Relaxed structures: WReO6

One point defect at a time was put into WReO6: O vacancy (next to 2 Re); Re vacancy; Re-on-W antisite. The perfect cell has 32 atoms. Its lattice was held, and the atoms relaxed.

A neutral O vacancy (next to 2 Re) in WReO6 (P4/mmm), 32-atom cell, relaxed in PBE (VASP):
{"group": "Immm", "cell": {"a": 7.627, "b": 7.627, "c": 15.261}, "sites": [["O", "2b", 0, 0.5, 0.5], ["O", "2c", 0, 0, 0.5], ["O", "2d", 0, 0.5, 0], ["O", "4i", 0, 0, 0.2541], ["O", "4j", 0, 0.5, 0.2581], ["O", "8k", 0.25, 0.25, 0.25], ["O", "8m", 0.2321, 0, 0.1215], ["O", "8m", 0.2438, 0.5, 0.1246], ["O", "8n", 0.2435, 0.2479, 0], ["Re", "4e", 0.2394, 0.5, 0.5], ["Re", "4f", 0.2482, 0.5, 0], ["W", "8m", 0.2492, 0, 0.2512]]}
